Magnetic moments of Cr2Co4Ta2Si7 (I4/mmm)

The starting structure is that of Co4Ta4Si7 (I4/mmm), with the Ta on one of its sites replaced by Cr.

VASP relaxed the atoms and the lattice in PBE, with PBE PAW potentials (Si, Cr_pv, Co, Ta_pv), a 520 eV cutoff, Gaussian smearing of 0.1 eV and 6×6×6 k-points along the computed cell's own vectors. The spins are collinear and spin–orbit coupling is left out, so no moment has an orbital part. An atom's moment is the part within a sphere round it, so the atoms' moments needn't add up to the cell's. In a test, such moments on V to Ni lay typically 0.2 to 0.4 μB from measured ordered moments. In a test, a search of spin orders like the one below ended with antiparallel spins for three in four known antiferromagnets, and with parallel ones for seven in eight ferromagnets.

Computing times, on virtual CPUs of a shared Intel Xeon server
Method | k-points | Work | Runs | Total CPU time
PBE (VASP) | 6×6×6 | 1 cell of 30 atoms, relaxed | 7 | 48 h
A total includes any relaxation, mostly from another method's geometry, and further runs for band edges, spin states, other properties or references, whose cells and meshes can differ.

The PBE formation energy is against the pure elements, each relaxed by the same method, and has no fitted corrections. In a test on known compounds, such values lay typically 0.05 eV per atom from measured enthalpies, and over 0.18 in one case of ten. It doesn't show whether the crystal is stable against other compounds.

The crystal is tetragonal (I4/mmm). Its 30-atom cell in POSCAR format:
Cr2Co4Ta2Si7
1.0
-6.1729 6.1729 2.4578
6.1729 -6.1729 2.4578
6.1729 6.1729 -2.4578
Si Cr Co Ta
14 4 8 4
Direct
0.5 0.0936 0.5936
0.5 0.9064 0.4064
0.9064 0.5 0.4064
0.0936 0.5 0.5936
0.7569 0.7569 0
0.2431 0.2431 0
0.2909 0.2909 0.5817
0.7091 0.7091 0.4183
0.7091 0.2909 0
0.2909 0.7091 0
0 0.2858 0.2858
0 0.7142 0.7142
0.7142 0 0.7142
0.2858 0 0.2858
0.1316 0.1316 0.2631
0.8684 0.8684 0.7369
0.8684 0.1316 0
0.1316 0.8684 0
0.3994 0.8994 0.7988
0.1006 0.6006 0.2012
0.1006 0.8994 0.5
0.3994 0.6006 0.5
0.6006 0.3994 0.5
0.8994 0.1006 0.5
0.8994 0.3994 0.7988
0.6006 0.1006 0.2012
0.5 0.311 0.811
0.5 0.689 0.189
0.689 0.5 0.189
0.311 0.5 0.811

Spin moments in μB, in the same order of atoms:
PBE: 0.00 0.00 0.00 0.00 0.00 0.00 −0.02 −0.02 0.02 0.02 0.00 0.00 0.00 0.00 1.28 1.28 −1.28 −1.28 −0.12 −0.12 0.12 0.12 0.12 0.12 −0.12 −0.12 0.00 0.00 0.00 0.00

Net spin moment of the 30-atom cell: PBE gives 0.00 μB
Formation energy: PBE gives −0.475 eV/atom
Volume: PBE gives 12.49 Å³ per atom

In PBE the state given has antiparallel spins that cancel, and no gap or one of under 0.1 eV. Its spins started with sizes of 3 μB on Cr and 2.5 μB on Co. The crystal was first relaxed from a start with parallel spins, and two other patterns of signs were then tried at that geometry. The lower lay 3 meV per atom of Co or Cr below the first state, so it was relaxed in its turn and is the one given. The first had no atom with a moment of 0.1 μB or more, with a net moment of 0.00 μB for this cell. So small a difference leaves the true order open. The relaxation kept the symmetry of the atoms and their starting spins. Any distortions of under 0.02 Å were then averaged out.